Relaxed structures: Ni3V2O8

In Ni3V2O8, one Ni atom in 6 (site 1 of 2) was replaced by Pd, Sb or Bi. All runs used one cell of 26 atoms, in which the atoms and the lattice relaxed.

Pd substituting for Ni (site 1 of 2) in Ni3V2O8 (Cmce), 1 in 6, spin-polarized, relaxed in r2SCAN (doubtful: the run may have ended in a false, metastable or unconverged electronic or spin state):
{"group": "C2/m", "cell": {"a": 11.268, "b": 5.815, "c": 8.508, "beta": 90.25}, "sites": [["Ni", "2d", 0, 0.5, 0.5], ["Ni", "8j", 0.1302, 0.2506, 0.2546], ["O", "4i", 0.0017, 0, 0.7183], ["O", "4i", 0.0027, 0.5, 0.7457], ["O", "4i", 0.2485, 0, 0.2249], ["O", "4i", 0.2497, 0.5, 0.2663], ["O", "8j", 0.1182, 0.2636, 0.0055], ["O", "8j", 0.1234, 0.2454, 0.493], ["Pd", "2a", 0, 0, 0], ["V", "4i", 0.1231, 0.5, 0.882], ["V", "4i", 0.1286, 0, 0.6051]]}

Pd substituting for Ni (site 1 of 2) in Ni3V2O8 (Cmce), 1 in 6, spin-polarized, relaxed in PBEsol:
{"group": "C2/m", "cell": {"a": 11.214, "b": 5.768, "c": 8.418, "beta": 90.05}, "sites": [["Ni", "2d", 0, 0.5, 0.5], ["Ni", "8j", 0.1302, 0.251, 0.2536], ["O", "4i", 0.0022, 0, 0.72], ["O", "4i", 0.0026, 0.5, 0.7446], ["O", "4i", 0.2465, 0, 0.2271], ["O", "4i", 0.2483, 0.5, 0.2639], ["O", "8j", 0.1183, 0.2617, 0.0088], ["O", "8j", 0.1226, 0.2485, 0.4906], ["Pd", "2a", 0, 0, 0], ["V", "4i", 0.1236, 0.5, 0.8824], ["V", "4i", 0.1297, 0, 0.6043]]}

Sb substituting for Ni (site 1 of 2) in Ni3V2O8 (Cmce), 1 in 6, spin-polarized, relaxed in r2SCAN (doubtful):
{"group": "C2/m", "cell": {"a": 11.473, "b": 5.885, "c": 8.375, "beta": 90.3}, "sites": [["Ni", "2d", 0, 0.5, 0.5], ["Ni", "8j", 0.1332, 0.2541, 0.7444], ["O", "4i", 0.0005, 0, 0.7576], ["O", "4i", 0.0047, 0.5, 0.741], ["O", "4i", 0.2489, 0, 0.7587], ["O", "4i", 0.2492, 0, 0.274], ["O", "8j", 0.1179, 0.2345, 0.5023], ["O", "8j", 0.118, 0.247, 0.9913], ["Sb", "2a", 0, 0, 0], ["V", "4i", 0.1253, 0, 0.386], ["V", "4i", 0.1258, 0.5, 0.1259]]}

Sb substituting for Ni (site 1 of 2) in Ni3V2O8 (Cmce), 1 in 6, spin-polarized, relaxed in PBEsol:
{"group": "C2/m", "cell": {"a": 11.484, "b": 5.852, "c": 8.284, "beta": 90.24}, "sites": [["Ni", "2d", 0, 0.5, 0.5], ["Ni", "8j", 0.1334, 0.2549, 0.7409], ["O", "4i", 0.0039, 0, 0.7561], ["O", "4i", 0.0041, 0.5, 0.2531], ["O", "4i", 0.2474, 0.5, 0.7268], ["O", "4i", 0.2491, 0, 0.7653], ["O", "8j", 0.117, 0.2383, 0.5036], ["O", "8j", 0.1203, 0.2524, 0.9947], ["Sb", "2a", 0, 0, 0], ["V", "4i", 0.1262, 0.5, 0.125], ["V", "4i", 0.1265, 0, 0.3863]]}

Bi substituting for Ni (site 1 of 2) in Ni3V2O8 (Cmce), 1 in 6, spin-polarized, relaxed in r2SCAN:
{"group": "C2/m", "cell": {"a": 11.407, "b": 6.117, "c": 8.411, "beta": 90.3}, "sites": [["Bi", "2a", 0, 0, 0], ["Ni", "2d", 0, 0.5, 0.5], ["Ni", "8j", 0.1322, 0.2577, 0.2588], ["O", "4i", 0.0003, 0, 0.2705], ["O", "4i", 0.0022, 0.5, 0.7454], ["O", "4i", 0.2414, 0, 0.2311], ["O", "4i", 0.2493, 0.5, 0.2749], ["O", "8j", 0.1198, 0.2371, 0.4961], ["O", "8j", 0.1287, 0.2849, 0.005], ["V", "4i", 0.1272, 0, 0.6043], ["V", "4i", 0.1301, 0.5, 0.8749]]}

Bi substituting for Ni (site 1 of 2) in Ni3V2O8 (Cmce), 1 in 6, spin-polarized, relaxed in PBEsol:
{"group": "C2/m", "cell": {"a": 11.336, "b": 6.068, "c": 8.359, "beta": 90.44}, "sites": [["Bi", "2a", 0, 0, 0], ["Ni", "2d", 0, 0.5, 0.5], ["Ni", "8j", 0.1311, 0.2574, 0.2586], ["O", "4i", 0.0004, 0, 0.7278], ["O", "4i", 0.0026, 0.5, 0.7446], ["O", "4i", 0.2391, 0, 0.2328], ["O", "4i", 0.2468, 0.5, 0.2741], ["O", "8j", 0.1196, 0.2397, 0.4945], ["O", "8j", 0.1305, 0.2846, 0.0061], ["V", "4i", 0.1286, 0, 0.6031], ["V", "4i", 0.1313, 0.5, 0.8745]]}
